Relaxed structures: W2Ru5Ir

In W2Ru5Ir, one Ir atom in 4 was replaced by Cu or Pt. All runs used one cell of 32 atoms, in which the atoms and the lattice relaxed.

W2Ru5Ir (I4/mmm), relaxed in HSE06:
{"group": "I4/mmm", "cell": {"a": 5.396, "c": 7.645}, "sites": [["Ir", "2b", 0, 0, 0.5], ["Ru", "2a", 0, 0, 0], ["Ru", "8f", 0.25, 0.25, 0.25], ["W", "4c", 0, 0.5, 0]]}

W2Ru5Ir (I4/mmm), relaxed in HSE12s:
{"group": "I4/mmm", "cell": {"a": 5.385, "c": 7.608}, "sites": [["Ir", "2b", 0, 0, 0.5], ["Ru", "2a", 0, 0, 0], ["Ru", "8f", 0.25, 0.25, 0.25], ["W", "4c", 0, 0.5, 0]]}

Cu substituting for Ir in W2Ru5Ir (I4/mmm), 1 in 4, relaxed in r2SCAN:
{"group": "I4/mmm", "cell": {"a": 7.686, "c": 15.24}, "sites": [["Cu", "2a", 0, 0, 0], ["Ir", "2b", 0, 0, 0.5], ["Ir", "4d", 0, 0.5, 0.25], ["Ru", "4c", 0, 0.5, 0], ["Ru", "4e", 0, 0, 0.249], ["Ru", "16n", 0, 0.249, 0.1244], ["Ru", "16n", 0, 0.2499, 0.3754], ["W", "8f", 0.25, 0.25, 0.25], ["W", "8h", 0.2496, 0.2496, 0.5]]}

Cu substituting for Ir in W2Ru5Ir (I4/mmm), 1 in 4, relaxed in PBEsol:
{"group": "I4/mmm", "cell": {"a": 7.655, "c": 15.179}, "sites": [["Cu", "2a", 0, 0, 0], ["Ir", "2b", 0, 0, 0.5], ["Ir", "4d", 0, 0.5, 0.25], ["Ru", "4c", 0, 0.5, 0], ["Ru", "4e", 0, 0, 0.2492], ["Ru", "16n", 0, 0.249, 0.1245], ["Ru", "16n", 0, 0.2499, 0.3755], ["W", "8f", 0.25, 0.25, 0.25], ["W", "8h", 0.2499, 0.2499, 0.5]]}

Cu substituting for Ir in W2Ru5Ir (I4/mmm), 1 in 4, relaxed in HSE06:
{"group": "I4/mmm", "cell": {"a": 7.646, "c": 15.169}, "sites": [["Cu", "2a", 0, 0, 0], ["Ir", "2b", 0, 0, 0.5], ["Ir", "4d", 0, 0.5, 0.25], ["Ru", "4c", 0, 0.5, 0], ["Ru", "4e", 0, 0, 0.2486], ["Ru", "16n", 0, 0.2492, 0.1244], ["Ru", "16n", 0, 0.25, 0.3756], ["W", "8f", 0.25, 0.25, 0.25], ["W", "8h", 0.249, 0.249, 0.5]]}

Cu substituting for Ir in W2Ru5Ir (I4/mmm), 1 in 4, relaxed in HSE12s:
{"group": "I4/mmm", "cell": {"a": 7.625, "c": 15.123}, "sites": [["Cu", "2a", 0, 0, 0], ["Ir", "2b", 0, 0, 0.5], ["Ir", "4d", 0, 0.5, 0.25], ["Ru", "4c", 0, 0.5, 0], ["Ru", "4e", 0, 0, 0.2486], ["Ru", "16n", 0, 0.2494, 0.1243], ["Ru", "16n", 0, 0.2498, 0.3756], ["W", "8f", 0.25, 0.25, 0.25], ["W", "8h", 0.2487, 0.2487, 0.5]]}

Pt substituting for Ir in W2Ru5Ir (I4/mmm), 1 in 4, relaxed in r2SCAN:
{"group": "I4/mmm", "cell": {"a": 7.69, "c": 15.321}, "sites": [["Ir", "2b", 0, 0, 0.5], ["Ir", "4d", 0, 0.5, 0.25], ["Pt", "2a", 0, 0, 0], ["Ru", "4c", 0, 0.5, 0], ["Ru", "4e", 0, 0, 0.25], ["Ru", "16n", 0, 0.25, 0.3753], ["Ru", "16n", 0, 0.2507, 0.1255], ["W", "8f", 0.25, 0.25, 0.25], ["W", "8h", 0.2481, 0.2481, 0.5]]}

Pt substituting for Ir in W2Ru5Ir (I4/mmm), 1 in 4, relaxed in PBEsol:
{"group": "I4/mmm", "cell": {"a": 7.66, "c": 15.252}, "sites": [["Ir", "2b", 0, 0, 0.5], ["Ir", "4d", 0, 0.5, 0.25], ["Pt", "2a", 0, 0, 0], ["Ru", "4c", 0, 0.5, 0], ["Ru", "4e", 0, 0, 0.25], ["Ru", "16n", 0, 0.25, 0.3752], ["Ru", "16n", 0, 0.2507, 0.1255], ["W", "8f", 0.25, 0.25, 0.25], ["W", "8h", 0.2483, 0.2483, 0.5]]}

Pt substituting for Ir in W2Ru5Ir (I4/mmm), 1 in 4, relaxed in HSE06:
{"group": "I4/mmm", "cell": {"a": 7.644, "c": 15.263}, "sites": [["Ir", "2b", 0, 0, 0.5], ["Ir", "4d", 0, 0.5, 0.25], ["Pt", "2a", 0, 0, 0], ["Ru", "4c", 0, 0.5, 0], ["Ru", "4e", 0, 0, 0.2501], ["Ru", "16n", 0, 0.2501, 0.3754], ["Ru", "16n", 0, 0.2506, 0.1255], ["W", "8f", 0.25, 0.25, 0.25], ["W", "8h", 0.248, 0.248, 0.5]]}

Pt substituting for Ir in W2Ru5Ir (I4/mmm), 1 in 4, relaxed in HSE12s:
{"group": "I4/mmm", "cell": {"a": 7.628, "c": 15.196}, "sites": [["Ir", "2b", 0, 0, 0.5], ["Ir", "4d", 0, 0.5, 0.25], ["Pt", "2a", 0, 0, 0], ["Ru", "4c", 0, 0.5, 0], ["Ru", "4e", 0, 0, 0.2501], ["Ru", "16n", 0, 0.25, 0.3755], ["Ru", "16n", 0, 0.2505, 0.1255], ["W", "8f", 0.25, 0.25, 0.25], ["W", "8h", 0.2479, 0.2479, 0.5]]}
